Monoclinic PtAu2CoSi4 from first principles

PtAu2CoSi4 was built from PtPd2NiSi4 (Pm; itself made from PtSi by substitution) by replacing Ni by Co, then replacing Pd by Au.

PBEsol: plane-wave DFT (VASP), gave the structure

Computing times, on virtual CPUs of a shared server
Method | k-points | One run
PBEsol (VASP) | 7×11×7 | 2.5 min on 2 CPUs
MS2 (VASP) | 7×11×7 | 5.7 min on 6 CPUs
One run is the wall time to compute the 8-atom cell from scratch, at fixed geometry with those k-points, plus any analysis of its bands, orbitals and charges, which differs between methods.

The density of states is a broadened average over interpolated bands, and can be 20% or more from the value at the Fermi level itself. The properties listed below are for a state with no moment on Co.

The crystal is monoclinic (Pm). Its primitive cell in extended XYZ format, in Å:
8
Lattice="5.5849 0 -0.0476 0 -3.615 0 0.0783 0 -5.897" pbc="T T T"
Si 3.61 0 -0.654
Si 2.056 -1.807 -5.534
Si 1.284 0 -2.335
Si 4.46 -1.807 -3.413
Co 2.792 -1.807 -1.83
Au 5.63 0 -4.783
Au 5.557 -1.807 -1.184
Pt 2.849 0 -4.092

Formation energy (eV/atom): PBEsol gives −0.311
Volume per atom (Å³): PBEsol gives 14.88
Density of states at E_F (states/eV per atom): PBEsol gives 0.36

It has no band gap in PBEsol. The machine-learned potential SevenNet-0 has no result, as it relaxes the crystal to another structure.